Crystal record: Mn2FeNi6 (C2/m)

Mn2FeNi6 was modelled from Co2PtNi6 (C2/m) by replacing Co by Mn, then replacing Pt by Fe.

Method
Structure relaxed by r2SCAN in the program VASP. Relaxed separately: PBEsol (VASP) and the machine-learned potential SevenNet-0.

Computing times, on virtual CPUs of a shared AMD EPYC server
Method | k-points | One run
r2SCAN (VASP) | 10×10×5 | not given
r2SCAN (GPAW) | 10×10×5 | 30 min on 8 CPUs
PBEsol (VASP) | 10×10×5 | not given
SevenNet-0 | n/a | under 1 s on 1 CPU
PBEsol+DMFT (w2dynamics) | 10×10×4 | not given
One run is the wall time to compute the 9-atom cell from scratch, at fixed geometry with those k-points, plus any analysis of its bands, orbitals and charges, which differs between methods. DMFT's k-points and times are for primitive cells, which can have fewer atoms, and one run covers its bands and all the iterations of its loop.

r2SCAN tends to overstate a metal's moments. The formation energy's elemental references include antiferromagnetic fcc Mn. The density of states is a broadened average over interpolated bands, and can be 20% or more from the value at the Fermi level itself. The spins were started parallel, and another order may lie lower.

Structure
The crystal is monoclinic (C2/m). Its primitive cell in extended XYZ format, in Å:
9
Lattice="3.8628 -1.8397 0.1307 3.8628 1.8397 0.1307 -2.097 0 7.1785" pbc="T T T"
Mn 0.848 0 5.583
Mn 4.78 0 1.857
Ni -0.629 0 2.417
Ni 6.258 0 5.023
Ni 1.698 0 3.284
Ni 3.931 0 4.156
Ni 2.406 0 0.867
Ni 3.222 0 6.573
Fe 0 0 0

Stability
At 0 K, SevenNet-0 finds no imaginary vibration in a supercell of 36 atoms.

Properties
Property | r2SCAN | PBEsol | SevenNet-0
Formation energy (eV/atom) | −0.129 | −0.003 | −0.031
Spin moment per atom (μB) | 1.62 | 1.19 | n/a
Volume per atom (Å³) | 11.45 | 10.74 | 11.34
Bulk modulus (GPa) | n/a | n/a | 151
Density of states at E_F (states/eV per atom) | 0.63 | 1.41 | n/a

It has no band gap in r2SCAN, and the states at the Fermi level are mainly Ni d. Dynamical mean-field theory (PBEsol+DMFT in w2dynamics; U = 6.6 eV and J = 0.82 eV on Fe d; U = 6 eV and J = 0.76 eV on Mn d; U = 8.5 eV and J = 0.93 eV on Ni d) describes the paramagnet at 600 K. Such results depend on U and J. The paramagnet is a bad metal, in which d electrons of Mn and Fe scatter too strongly to form quasiparticles, so it has no mass enhancement. It has unscreened d moments of up to 3.5 μB.